Relaxed structures: MgMnO3

In MgMnO3, one Mg atom in 8 was replaced by Zn, Ge or Sn. All runs used one cell of 40 atoms, in which the atoms and the lattice relaxed.

Zn substituting for Mg in MgMnO3 (R-3), 1 in 8, spin-polarized, relaxed in r2SCAN (VASP):
{"group": "R3", "cell": {"a": 9.865, "c": 13.706}, "sites": [["Mg", "3a", 0, 0, 0.1413], ["Mg", "9b", 0.1668, 0.3336, 0.1921], ["Mg", "9b", 0.1673, 0.335, 0.4746], ["Mn", "3a", 0, 0, 0.3423], ["Mn", "3a", 0, 0, 0.6583], ["Mn", "9b", 0.0004, 0.5002, 0.3421], ["Mn", "9b", 0.1665, 0.8323, 0.9914], ["O", "9b", 0.0088, 0.8215, 0.0774], ["O", "9b", 0.0091, 0.3213, 0.0777], ["O", "9b", 0.0122, 0.8534, 0.7433], ["O", "9b", 0.0209, 0.1755, 0.5888], ["O", "9b", 0.0211, 0.6756, 0.5886], ["O", "9b", 0.1522, 0.4778, 0.5881], ["O", "9b", 0.1576, 0.0121, 0.2555], ["O", "9b", 0.1754, 0.1551, 0.4113], ["Zn", "3a", 0, 0, 0.8659]]}

Zn substituting for Mg in MgMnO3 (R-3), 1 in 8, spin-polarized, relaxed in PBEsol (Quantum ESPRESSO):
{"group": "R3", "cell": {"a": 9.857, "c": 13.71}, "sites": [["Mg", "3a", 0, 0, 0.1406], ["Mg", "9b", 0.1667, 0.3336, 0.1927], ["Mg", "9b", 0.1676, 0.3356, 0.474], ["Mn", "3a", 0, 0, 0.342], ["Mn", "3a", 0, 0, 0.6585], ["Mn", "9b", 0.0002, 0.5, 0.3418], ["Mn", "9b", 0.1662, 0.8321, 0.9916], ["O", "9b", 0.0082, 0.8201, 0.0771], ["O", "9b", 0.0088, 0.3201, 0.0772], ["O", "9b", 0.0138, 0.8546, 0.743], ["O", "9b", 0.0217, 0.1752, 0.5891], ["O", "9b", 0.0218, 0.6752, 0.589], ["O", "9b", 0.1517, 0.4779, 0.5883], ["O", "9b", 0.1582, 0.0135, 0.2558], ["O", "9b", 0.1748, 0.1541, 0.4108], ["Zn", "3a", 0, 0, 0.8667]]}

Sn substituting for Mg in MgMnO3 (R-3), 1 in 8, spin-polarized, relaxed in r2SCAN (VASP):
{"group": "R3", "cell": {"a": 9.975, "c": 13.749}, "sites": [["Mg", "3a", 0, 0, 0.1417], ["Mg", "9b", 0.002, 0.5009, 0.86], ["Mg", "9b", 0.0111, 0.5016, 0.1414], ["Mn", "3a", 0, 0, 0.3412], ["Mn", "3a", 0, 0, 0.6528], ["Mn", "9b", 0.0008, 0.5026, 0.3456], ["Mn", "9b", 0.1648, 0.8294, 0.9922], ["O", "9b", 0.0003, 0.184, 0.9171], ["O", "9b", 0.0117, 0.8239, 0.0779], ["O", "9b", 0.0119, 0.3574, 0.7446], ["O", "9b", 0.0203, 0.6761, 0.5896], ["O", "9b", 0.021, 0.1745, 0.588], ["O", "9b", 0.1516, 0.1458, 0.7463], ["O", "9b", 0.1571, 0.013, 0.256], ["O", "9b", 0.175, 0.1528, 0.4108], ["Sn", "3a", 0, 0, 0.8561]]}

Sn substituting for Mg in MgMnO3 (R-3), 1 in 8, spin-polarized, relaxed in PBEsol (Quantum ESPRESSO) (doubtful):
{"group": "R3", "cell": {"a": 9.934, "c": 13.75}, "sites": [["Mg", "3a", 0, 0, 0.1412], ["Mg", "9b", 0.0027, 0.5014, 0.8603], ["Mg", "9b", 0.0098, 0.5034, 0.1398], ["Mn", "3a", 0, 0, 0.3416], ["Mn", "3a", 0, 0, 0.6521], ["Mn", "9b", 0.002, 0.5018, 0.3431], ["Mn", "9b", 0.1668, 0.8303, 0.9933], ["O", "9b", 0.0055, 0.8505, 0.7446], ["O", "9b", 0.008, 0.3192, 0.0775], ["O", "9b", 0.009, 0.8216, 0.0762], ["O", "9b", 0.0214, 0.6758, 0.5901], ["O", "9b", 0.0215, 0.1754, 0.5881], ["O", "9b", 0.1484, 0.4741, 0.5873], ["O", "9b", 0.1572, 0.013, 0.2565], ["O", "9b", 0.1746, 0.1506, 0.4119], ["Sn", "3a", 0, 0, 0.8593]]}
